Crystal record: HfNbPt2SiGe (Pm)

HfNbPt2SiGe was built from HfPtGe (Pnma) by replacing 50% of the Hf by Nb in an ordered pattern, then making a 1 + 1 superlattice of Ge and Si (100) planes (on the ordered crystal's own axes).

How was it computed?
Structure relaxed by r2SCAN in the program VASP. Relaxed separately: the machine-learned potential PET-MAD-S 1.6.

Computing times, on virtual CPUs of a shared Intel Xeon server
Method | k-points | One run
r2SCAN (VASP) | 8×5×4 | not given
r2SCAN (GPAW) | 8×5×4 | 5.9 min on 8 CPUs
PET-MAD-S 1.6 | n/a | under 1 s on 1 CPU
One run is the wall time to compute the 12-atom cell from scratch, at fixed geometry with those k-points, plus any analysis of its bands, orbitals and charges, which differs between methods.

The density of states is a broadened average over interpolated bands, and can be 20% or more from the value at the Fermi level itself. The k-mesh alone can make changes of about 3% in the density of states, so its trend here is hardly resolved.

Where are the atoms?
data_HfNbPt2SiGe
_symmetry_space_group_name_H-M 'Pm'
_symmetry_Int_Tables_number 6
_cell_length_a 6.534
_cell_length_b 3.886
_cell_length_c 7.542
_cell_angle_alpha 90
_cell_angle_beta 90.21
_cell_angle_gamma 90
loop_
_atom_site_label
_atom_site_fract_x
_atom_site_fract_y
_atom_site_fract_z
Si1 0.7705 0 0.3788
Ge1 0.2461 0.5 0.6285
Ge2 0.734 0.5 0.8737
Si2 0.2537 0 0.1224
Nb1 0.5331 0 0.6728
Hf1 0.4757 0.5 0.3255
Nb2 0.9692 0.5 0.1719
Hf2 0.0256 0 0.8222
Pt1 0.6396 0 0.0779
Pt2 0.3448 0.5 0.9487
Pt3 0.8535 0.5 0.553
Pt4 0.1542 0 0.4247

What is known of its stability?
At 0 K, PET-MAD-S 1.6 finds no imaginary vibration in a supercell of 48 atoms.

What does the calculation predict?
Property | r2SCAN | PET-MAD-S 1.6
Formation energy (eV/atom) | −0.904 | −0.907
Volume per atom (Å³) | 15.96 | 15.99
Bulk modulus (GPa) | n/a | 187
Density of states within 0.4 eV of E_F (states/eV per atom) | 0.44 | n/a

It has no band gap in r2SCAN, and the states at the Fermi level are mainly Nb d and Pt d.